Relaxed structures: Cs4FeO3

One point defect at a time was put into Cs4FeO3: O vacancy (7-fold site); Cs vacancy (site 4 of 4); O interstitial. The perfect cell has 32 atoms. Its lattice was held, and the atoms relaxed.

Cs4FeO3 (P-1), spin-polarized, relaxed in r2SCAN:
{"group": "P-1", "cell": {"a": 7.048, "b": 7.117, "c": 10.024, "alpha": 80.57, "beta": 71.3, "gamma": 64.0}, "sites": [["Cs", "2i", 0.0221, 0.2535, 0.4019], ["Cs", "2i", 0.2065, 0.2053, 0.0088], ["Cs", "2i", 0.2694, 0.6505, 0.1479], ["Cs", "2i", 0.4404, 0.2114, 0.6217], ["Fe", "2i", 0.3147, 0.7959, 0.7636], ["O", "2i", 0.1357, 0.0149, 0.6674], ["O", "2i", 0.2654, 0.5565, 0.8237], ["O", "2i", 0.4555, 0.1773, 0.2002]]}

Cs4FeO3 (P-1), spin-polarized, relaxed in PBEsol:
{"group": "P-1", "cell": {"a": 6.945, "b": 6.998, "c": 9.872, "alpha": 80.27, "beta": 71.67, "gamma": 64.36}, "sites": [["Cs", "2i", 0.0254, 0.2508, 0.3989], ["Cs", "2i", 0.2043, 0.2021, 0.008], ["Cs", "2i", 0.2726, 0.6471, 0.1477], ["Cs", "2i", 0.4377, 0.2145, 0.6209], ["Fe", "2i", 0.3125, 0.7982, 0.7648], ["O", "2i", 0.1309, 0.0202, 0.6707], ["O", "2i", 0.265, 0.5558, 0.8235], ["O", "2i", 0.4556, 0.1758, 0.1996]]}

A neutral O vacancy (7-fold site) in Cs4FeO3 (P-1), 32-atom cell, spin-polarized, relaxed in r2SCAN:
31
Lattice="-3.9422 6.3874 -0.0082 3.8569 -0.2498 -9.4826 -10.1539 -6.4194 -0.0239" pbc="T T T"
Cs -8.061 1.034 -9.404
Cs -1.164 0.813 -9.258
Cs -1.939 -2.598 -8.06
Cs -8.929 -2.43 -8.116
O -3.156 2.591 -7.876
O -6.19 -3.794 -7.826
O 1.22 0.979 -7.658
O -5.839 0.857 -7.495
Fe -7.124 -5.294 -7.276
Fe -4.01 1.069 -7.251
O -3.06 -0.304 -6.413
O -10.237 -0.261 -6.293
Cs -5.728 -1.587 -5.906
Cs -2.724 4.94 -5.942
Cs -8.007 1.398 -5.675
Cs -0.978 1.567 -5.682
Cs -2.235 -1.721 -3.93
Cs -9.436 -1.651 -3.761
Cs -7.541 -4.893 -3.741
Cs -4.533 1.144 -3.64
O -0.146 0.041 -3.299
O -7.116 -0.069 -3.197
Fe -2.896 5.447 -2.388
Fe -6.224 -1.432 -2.276
O -4.398 -1.222 -1.966
O -7.096 -2.936 -1.655
O -11.491 -1.344 -1.626
Cs -8.266 2.16 -1.442
Cs -1.241 2.151 -1.344
Cs -2.157 -1.317 -0.107
Cs -9.107 -1.348 -0.049

A neutral O vacancy (7-fold site) in Cs4FeO3 (P-1), 32-atom cell, spin-polarized, relaxed in PBEsol:
31
Lattice="-3.9079 6.3146 0.0397 3.8315 -0.313 -9.3696 -9.982 -6.2949 -0.027" pbc="T T T"
Cs -5.106 -1.606 -9.359
Cs -1.127 0.826 -9.258
Cs -7.93 0.998 -9.265
Cs -8.731 -2.422 -8.017
Cs -1.828 -2.568 -7.93
O -3.062 2.498 -7.772
O -6.057 -3.773 -7.678
O 1.228 0.844 -7.674
O -5.731 0.836 -7.385
Fe -6.993 -5.274 -7.208
Fe -3.917 1.003 -7.151
O -3.029 -0.362 -6.282
O -10.075 -0.291 -6.188
Cs -5.643 -1.586 -5.8
Cs -2.641 4.78 -5.77
Cs -0.897 1.446 -5.682
Cs -7.901 1.37 -5.607
Cs -2.203 -1.698 -3.824
Cs -7.45 -4.825 -3.724
Cs -9.289 -1.578 -3.615
Cs -4.457 1.163 -3.644
O -0.095 0 -3.271
O -7.013 0.063 -3.042
Fe -2.873 5.329 -2.268
Fe -6.137 -1.338 -2.216
O -4.327 -1.151 -1.919
O -7.001 -2.853 -1.679
O -11.329 -1.304 -1.472
Cs -8.224 2.203 -1.368
Cs -1.209 2.084 -1.32
Cs -2.09 -1.277 -0.064

A neutral Cs vacancy (site 4 of 4) in Cs4FeO3 (P-1), 32-atom cell, spin-polarized, relaxed in r2SCAN:
31
Lattice="-3.9422 6.3874 -0.0082 3.8569 -0.2498 -9.4826 -10.1539 -6.4194 -0.0239" pbc="T T T"
Cs -4.213 -5.311 -9.455
Cs 1.724 -1.554 -9.473
Cs -8.915 -2.455 -8.071
Cs -1.863 -2.476 -8.149
O -3.108 2.559 -7.874
O -6.141 -3.785 -7.7
O -5.82 0.833 -7.735
O 1.238 0.956 -7.66
Fe -4.006 1.029 -7.333
Fe -7.114 -5.3 -7.247
O -3.071 -0.38 -6.533
O -10.228 -0.284 -6.271
Cs -2.729 4.903 -5.87
Cs -5.618 -1.47 -5.793
Cs -1.051 1.476 -5.793
Cs -7.926 1.411 -5.713
Cs -9.404 -1.85 -3.887
Cs -7.545 -5.14 -3.697
Cs -2.233 -1.594 -3.739
O 0.006 0.097 -3.213
O -7.26 -0.234 -3.078
Fe -6.227 -1.377 -2.248
Fe -3.079 5.172 -2.194
O -11.389 -1.118 -1.951
O -7.036 -2.821 -1.752
O -4.559 -1.459 -1.741
Cs -1.428 2.22 -1.508
Cs -8.344 2.04 -1.379
O -3.954 3.77 -1.387
Cs -4.882 1.353 -0.13
Cs -9.204 -1.374 -0.044

A neutral Cs vacancy (site 4 of 4) in Cs4FeO3 (P-1), 32-atom cell, spin-polarized, relaxed in PBEsol:
31
Lattice="-3.9079 6.3146 0.0397 3.8315 -0.313 -9.3696 -9.982 -6.2949 -0.027" pbc="T T T"
Cs -4.13 -5.281 -9.357
Cs 1.76 -1.576 -9.348
Cs -1.785 -2.495 -8.052
Cs -8.733 -2.448 -7.955
O -3.035 2.504 -7.732
O -6.019 -3.748 -7.584
O -5.713 0.799 -7.617
O 1.233 0.89 -7.565
Fe -6.968 -5.258 -7.163
Fe -3.917 0.975 -7.241
O -2.997 -0.417 -6.455
O -10.055 -0.317 -6.187
Cs -5.502 -1.475 -5.701
Cs -1.006 1.413 -5.724
Cs -2.678 4.794 -5.749
Cs -7.792 1.368 -5.629
Cs -9.255 -1.799 -3.783
Cs -7.41 -5.045 -3.662
Cs -2.171 -1.593 -3.655
O 0.004 0.126 -3.142
O -7.152 -0.187 -3.012
Fe -6.126 -1.335 -2.202
Fe -3.053 5.125 -2.12
O -11.216 -1.066 -1.872
O -6.927 -2.781 -1.72
O -4.466 -1.419 -1.694
Cs -1.436 2.206 -1.475
O -3.931 3.717 -1.381
Cs -8.239 2.045 -1.324
Cs -4.838 1.335 -0.109
Cs -9.038 -1.309 -0.005

A neutral O interstitial in Cs4FeO3 (P-1), 32-atom cell, spin-polarized, relaxed in r2SCAN:
33
Lattice="-3.9422 6.3874 -0.0082 3.8569 -0.2498 -9.4826 -10.1539 -6.4194 -0.0239" pbc="T T T"
Cs -1.087 0.993 -9.388
Cs -8.067 1.053 -9.387
Cs -8.935 -2.403 -8.322
Cs -1.938 -2.522 -8.14
O -3.206 2.533 -7.982
O 1.449 1.116 -7.874
O -6.308 -3.842 -7.737
O -5.896 0.881 -7.497
Fe -7.091 -5.31 -7.27
Fe -4.05 1.041 -7.282
O -3.143 -0.339 -6.401
O -10.181 -0.139 -6.343
Cs -2.898 4.848 -6.009
Cs -5.767 -1.518 -5.801
Cs -7.935 1.465 -5.555
Cs -1.049 1.575 -5.639
Cs -2.241 -1.722 -3.876
O -2.128 3.502 -3.778
Cs -9.49 -1.777 -3.737
Cs -7.7 -5.188 -3.581
Cs -4.375 1.369 -3.556
O 0.066 -0.289 -3.29
O -7.121 0.019 -3.171
Fe -2.897 4.669 -2.48
Fe -6.252 -1.367 -2.27
O -4.414 -1.23 -1.963
O -7.157 -2.889 -1.688
O -11.544 -1.083 -1.543
Cs -1.2 2.038 -1.467
Cs -8.343 2.165 -1.467
O -3.986 3.534 -1.418
Cs -2.127 -1.382 -0.165
Cs -9.146 -1.34 -0.033

A neutral O interstitial in Cs4FeO3 (P-1), 32-atom cell, spin-polarized, relaxed in PBEsol:
33
Lattice="-3.9079 6.3146 0.0397 3.8315 -0.313 -9.3696 -9.982 -6.2949 -0.027" pbc="T T T"
Cs -1.055 0.919 -9.249
Cs -7.933 1.006 -9.234
Cs -8.76 -2.394 -8.21
Cs -1.869 -2.535 -8.047
O -3.14 2.474 -7.855
O 1.442 1.051 -7.778
O -6.176 -3.788 -7.647
O -5.794 0.853 -7.37
Fe -6.932 -5.265 -7.18
Fe -3.968 0.994 -7.17
O -3.073 -0.377 -6.317
O -10.001 -0.169 -6.226
Cs -2.874 4.757 -5.891
Cs -5.662 -1.516 -5.71
Cs -1.024 1.531 -5.556
Cs -7.802 1.442 -5.458
Cs -2.196 -1.716 -3.818
O -2.097 3.441 -3.695
Cs -9.331 -1.727 -3.644
Cs -7.555 -5.104 -3.541
Cs -4.31 1.348 -3.485
O 0.069 -0.289 -3.275
O -7.009 0.049 -3.088
Fe -2.87 4.608 -2.415
Fe -6.15 -1.331 -2.22
O -4.333 -1.204 -1.925
O -7.037 -2.84 -1.653
O -11.353 -1.024 -1.489
Cs -1.193 2.016 -1.426
Cs -8.23 2.168 -1.404
O -3.948 3.477 -1.363
Cs -2.074 -1.351 -0.161
Cs -8.988 -1.279 -0.007
